Relaxed structures: TiC

Hydrostatic pressure was applied to TiC. The atoms and the lattice relaxed at each pressure.

TiC (P63/mmc), relaxed in BLYP (VASP):
{"group": "P6_3/mmc", "cell": {"a": 3.081, "c": 5.42}, "sites": [["C", "2c", "1/3", "2/3", 0.25], ["Ti", "2a", 0, 0, 0]]}

TiC (P63/mmc), relaxed in rMS-RPBEl (VASP):
{"group": "P6_3/mmc", "cell": {"a": 3.051, "c": 5.39}, "sites": [["C", "2c", "1/3", "2/3", 0.25], ["Ti", "2a", 0, 0, 0]]}

TiC (P63/mmc), relaxed in SCAN (VASP):
{"group": "P6_3/mmc", "cell": {"a": 3.039, "c": 5.356}, "sites": [["C", "2c", "1/3", "2/3", 0.25], ["Ti", "2a", 0, 0, 0]]}

TiC (P63/mmc), at 2 GPa, relaxed in r2SCAN (VASP):
{"group": "P6_3/mmc", "cell": {"a": 3.034, "c": 5.354}, "sites": [["C", "2c", "1/3", "2/3", 0.25], ["Ti", "2a", 0, 0, 0]]}

TiC (P63/mmc), at 2 GPa, relaxed in PBEsol (ABINIT):
{"group": "P6_3/mmc", "cell": {"a": 3.005, "c": 5.337}, "sites": [["C", "2c", "1/3", "2/3", 0.25], ["Ti", "2a", 0, 0, 0]]}

TiC (P63/mmc), at 2 GPa, relaxed in BLYP (VASP):
{"group": "P6_3/mmc", "cell": {"a": 3.07, "c": 5.407}, "sites": [["C", "2c", "1/3", "2/3", 0.25], ["Ti", "2a", 0, 0, 0]]}

TiC (P63/mmc), at 2 GPa, relaxed in rMS-RPBEl (VASP):
{"group": "P6_3/mmc", "cell": {"a": 3.041, "c": 5.378}, "sites": [["C", "2c", "1/3", "2/3", 0.25], ["Ti", "2a", 0, 0, 0]]}

TiC (P63/mmc), at 2 GPa, relaxed in SCAN (VASP):
{"group": "P6_3/mmc", "cell": {"a": 3.029, "c": 5.345}, "sites": [["C", "2c", "1/3", "2/3", 0.25], ["Ti", "2a", 0, 0, 0]]}

TiC (P63/mmc), at 4 GPa, relaxed in r2SCAN (VASP):
{"group": "P6_3/mmc", "cell": {"a": 3.025, "c": 5.343}, "sites": [["C", "2c", "1/3", "2/3", 0.25], ["Ti", "2a", 0, 0, 0]]}

TiC (P63/mmc), at 4 GPa, relaxed in PBEsol (ABINIT):
{"group": "P6_3/mmc", "cell": {"a": 2.996, "c": 5.326}, "sites": [["C", "2c", "1/3", "2/3", 0.25], ["Ti", "2a", 0, 0, 0]]}

TiC (P63/mmc), at 4 GPa, relaxed in BLYP (VASP):
{"group": "P6_3/mmc", "cell": {"a": 3.06, "c": 5.394}, "sites": [["C", "2c", "1/3", "2/3", 0.25], ["Ti", "2a", 0, 0, 0]]}

TiC (P63/mmc), at 4 GPa, relaxed in rMS-RPBEl (VASP):
{"group": "P6_3/mmc", "cell": {"a": 3.032, "c": 5.366}, "sites": [["C", "2c", "1/3", "2/3", 0.25], ["Ti", "2a", 0, 0, 0]]}

TiC (P63/mmc), at 4 GPa, relaxed in SCAN (VASP):
{"group": "P6_3/mmc", "cell": {"a": 3.02, "c": 5.334}, "sites": [["C", "2c", "1/3", "2/3", 0.25], ["Ti", "2a", 0, 0, 0]]}

TiC (P63/mmc), at 6 GPa, relaxed in r2SCAN (VASP):
{"group": "P6_3/mmc", "cell": {"a": 3.017, "c": 5.332}, "sites": [["C", "2c", "1/3", "2/3", 0.25], ["Ti", "2a", 0, 0, 0]]}

TiC (P63/mmc), at 6 GPa, relaxed in PBEsol (ABINIT):
{"group": "P6_3/mmc", "cell": {"a": 2.988, "c": 5.315}, "sites": [["C", "2c", "1/3", "2/3", 0.25], ["Ti", "2a", 0, 0, 0]]}

TiC (P63/mmc), at 6 GPa, relaxed in BLYP (VASP):
{"group": "P6_3/mmc", "cell": {"a": 3.05, "c": 5.381}, "sites": [["C", "2c", "1/3", "2/3", 0.25], ["Ti", "2a", 0, 0, 0]]}

TiC (P63/mmc), at 6 GPa, relaxed in rMS-RPBEl (VASP):
{"group": "P6_3/mmc", "cell": {"a": 3.022, "c": 5.355}, "sites": [["C", "2c", "1/3", "2/3", 0.25], ["Ti", "2a", 0, 0, 0]]}

TiC (P63/mmc), at 6 GPa, relaxed in SCAN (VASP):
{"group": "P6_3/mmc", "cell": {"a": 3.011, "c": 5.324}, "sites": [["C", "2c", "1/3", "2/3", 0.25], ["Ti", "2a", 0, 0, 0]]}

TiC (P63/mmc), at 8 GPa, relaxed in r2SCAN (VASP):
{"group": "P6_3/mmc", "cell": {"a": 3.008, "c": 5.321}, "sites": [["C", "2c", "1/3", "2/3", 0.25], ["Ti", "2a", 0, 0, 0]]}

TiC (P63/mmc), at 8 GPa, relaxed in PBEsol (ABINIT):
{"group": "P6_3/mmc", "cell": {"a": 2.98, "c": 5.305}, "sites": [["C", "2c", "1/3", "2/3", 0.25], ["Ti", "2a", 0, 0, 0]]}

TiC (P63/mmc), at 8 GPa, relaxed in BLYP (VASP):
{"group": "P6_3/mmc", "cell": {"a": 3.041, "c": 5.369}, "sites": [["C", "2c", "1/3", "2/3", 0.25], ["Ti", "2a", 0, 0, 0]]}

TiC (P63/mmc), at 8 GPa, relaxed in rMS-RPBEl (VASP):
{"group": "P6_3/mmc", "cell": {"a": 3.013, "c": 5.344}, "sites": [["C", "2c", "1/3", "2/3", 0.25], ["Ti", "2a", 0, 0, 0]]}

TiC (P63/mmc), at 8 GPa, relaxed in SCAN (VASP):
{"group": "P6_3/mmc", "cell": {"a": 3.003, "c": 5.314}, "sites": [["C", "2c", "1/3", "2/3", 0.25], ["Ti", "2a", 0, 0, 0]]}
